Relaxed structures: LaRhH6

In LaRhH6, every Rh atom was replaced by Cr, Ga or In. Each began in the structure of LaRhH6, and the atoms and the lattice relaxed within its symmetry.

LaRhH6 (R-3m), relaxed in r2SCAN (our DFT code):
{"group": "R-3m", "cell": {"a": 4.658, "c": 11.841}, "sites": [["H", "18h", 0.0064, 0.5032, 0.9093], ["La", "3a", 0, 0, 0], ["Rh", "3b", 0, 0, 0.5]]}

LaRhH6 (R-3m), relaxed in vdW-DF3-opt1 (Quantum ESPRESSO):
{"group": "R-3m", "cell": {"a": 4.619, "c": 11.656}, "sites": [["H", "18h", 0.0146, 0.5073, 0.9098], ["La", "3a", 0, 0, 0], ["Rh", "3b", 0, 0, 0.5]]}

LaRhH6 (R-3m), relaxed in optB86b-vdW (VASP):
{"group": "R-3m", "cell": {"a": 4.628, "c": 11.699}, "sites": [["H", "18h", 0.0142, 0.5071, 0.9096], ["La", "3a", 0, 0, 0], ["Rh", "3b", 0, 0, 0.5]]}

LaRhH6 (R-3m), relaxed in r2SCAN+rVV10 (our DFT code):
{"group": "R-3m", "cell": {"a": 4.64, "c": 11.752}, "sites": [["H", "18h", 0.009, 0.5045, 0.9093], ["La", "3a", 0, 0, 0], ["Rh", "3b", 0, 0, 0.5]]}

LaRhH6 (R-3m), relaxed in HSE06 (our DFT code):
{"group": "R-3m", "cell": {"a": 4.644, "c": 11.801}, "sites": [["H", "18h", 0.0075, 0.5038, 0.9092], ["La", "3a", 0, 0, 0], ["Rh", "3b", 0, 0, 0.5]]}

LaCrH6 (R-3m), spin-polarized, not the ground state, relaxed in optB86b-vdW (VASP):
{"group": "R-3m", "cell": {"a": 4.622, "c": 12.091}, "sites": [["Cr", "3b", 0, 0, 0.5], ["H", "18h", 0.0137, 0.5069, 0.9128], ["La", "3a", 0, 0, 0]]}

LaCrH6 (R-3m), spin-polarized, not the ground state, relaxed in r2SCAN+rVV10 (our DFT code):
{"group": "R-3m", "cell": {"a": 4.625, "c": 12.244}, "sites": [["Cr", "3b", 0, 0, 0.5], ["H", "18h", 0.01, 0.505, 0.9127], ["La", "3a", 0, 0, 0]]}

LaCrH6 (R-3m), spin-polarized, not the ground state, relaxed in HSE06 (our DFT code):
{"group": "R-3m", "cell": {"a": 4.618, "c": 12.419}, "sites": [["Cr", "3b", 0, 0, 0.5], ["H", "18h", 0.0085, 0.5043, 0.9129], ["La", "3a", 0, 0, 0]]}

LaGaH6 (R-3m), relaxed in r2SCAN (our DFT code):
{"group": "R-3m", "cell": {"a": 4.566, "c": 12.559}, "sites": [["Ga", "3b", 0, 0, 0.5], ["H", "18h", 0.0157, 0.5078, 0.9135], ["La", "3a", 0, 0, 0]]}

LaGaH6 (R-3m), relaxed in PBEsol (our DFT code):
{"group": "R-3m", "cell": {"a": 4.514, "c": 12.219}, "sites": [["Ga", "3b", 0, 0, 0.5], ["H", "18h", 0.0247, 0.5124, 0.9153], ["La", "3a", 0, 0, 0]]}

LaGaH6 (R-3m), relaxed in optB86b-vdW (VASP):
{"group": "R-3m", "cell": {"a": 4.549, "c": 12.466}, "sites": [["Ga", "3b", 0, 0, 0.5], ["H", "18h", 0.0208, 0.5104, 0.9143], ["La", "3a", 0, 0, 0]]}

LaGaH6 (R-3m), relaxed in r2SCAN+rVV10 (our DFT code):
{"group": "R-3m", "cell": {"a": 4.552, "c": 12.457}, "sites": [["Ga", "3b", 0, 0, 0.5], ["H", "18h", 0.0176, 0.5088, 0.9136], ["La", "3a", 0, 0, 0]]}

LaGaH6 (R-3m), relaxed in HSE06 (our DFT code):
{"group": "R-3m", "cell": {"a": 4.548, "c": 12.646}, "sites": [["Ga", "3b", 0, 0, 0.5], ["H", "18h", 0.0185, 0.5092, 0.9141], ["La", "3a", 0, 0, 0]]}

LaInH6 (R-3m), unstable to distortion according to a learned potential, relaxed in PBEsol (our DFT code):
{"group": "R-3m", "cell": {"a": 4.588, "c": 13.567}, "sites": [["H", "18h", 0.0369, 0.5185, 0.9231], ["In", "3b", 0, 0, 0.5], ["La", "3a", 0, 0, 0]]}

LaInH6 (R-3m), unstable to distortion according to a learned potential, relaxed in vdW-DF3-opt1 (Quantum ESPRESSO):
{"group": "R-3m", "cell": {"a": 4.608, "c": 13.76}, "sites": [["H", "18h", 0.0342, 0.5171, 0.9221], ["In", "3b", 0, 0, 0.5], ["La", "3a", 0, 0, 0]]}

LaInH6 (R-3m), unstable to distortion according to a learned potential, relaxed in optB86b-vdW (VASP):
{"group": "R-3m", "cell": {"a": 4.641, "c": 13.793}, "sites": [["H", "18h", 0.0335, 0.5168, 0.9213], ["In", "3b", 0, 0, 0.5], ["La", "3a", 0, 0, 0]]}

LaInH6 (R-3m), unstable to distortion according to a learned potential, relaxed in r2SCAN+rVV10 (our DFT code):
{"group": "R-3m", "cell": {"a": 4.653, "c": 13.773}, "sites": [["H", "18h", 0.0308, 0.5154, 0.9202], ["In", "3b", 0, 0, 0.5], ["La", "3a", 0, 0, 0]]}

LaInH6 (R-3m), unstable to distortion according to a learned potential, relaxed in HSE06 (our DFT code):
{"group": "R-3m", "cell": {"a": 4.649, "c": 13.971}, "sites": [["H", "18h", 0.0305, 0.5152, 0.9201], ["In", "3b", 0, 0, 0.5], ["La", "3a", 0, 0, 0]]}

LaInH6 (R-3m), held on the lattice of LaRhH6, relaxed in r2SCAN (our DFT code):
{"group": "R-3m", "cell": {"a": 4.659, "c": 11.84}, "sites": [["H", "18h", 0.0488, 0.5244, 0.9196], ["In", "3b", 0, 0, 0.5], ["La", "3a", 0, 0, 0]]}

LaInH6 (R-3m), held on the lattice of LaRhH6, relaxed in PBEsol (our DFT code):
{"group": "R-3m", "cell": {"a": 4.609, "c": 11.506}, "sites": [["H", "18h", 0.0641, 0.5321, 0.9201], ["In", "3b", 0, 0, 0.5], ["La", "3a", 0, 0, 0]]}

LaInH6 (R-3m), held on the lattice of LaRhH6, relaxed in optB86b-vdW (VASP):
{"group": "R-3m", "cell": {"a": 4.629, "c": 11.696}, "sites": [["H", "18h", 0.0565, 0.5283, 0.9198], ["In", "3b", 0, 0, 0.5], ["La", "3a", 0, 0, 0]]}

LaInH6 (R-3m), held on the lattice of LaRhH6, relaxed in r2SCAN+rVV10 (our DFT code):
{"group": "R-3m", "cell": {"a": 4.64, "c": 11.751}, "sites": [["H", "18h", 0.0513, 0.5257, 0.9195], ["In", "3b", 0, 0, 0.5], ["La", "3a", 0, 0, 0]]}

LaInH6 (R-3m), held on the lattice of LaRhH6, relaxed in HSE06 (our DFT code):
{"group": "R-3m", "cell": {"a": 4.644, "c": 11.8}, "sites": [["H", "18h", 0.0522, 0.5261, 0.9194], ["In", "3b", 0, 0, 0.5], ["La", "3a", 0, 0, 0]]}
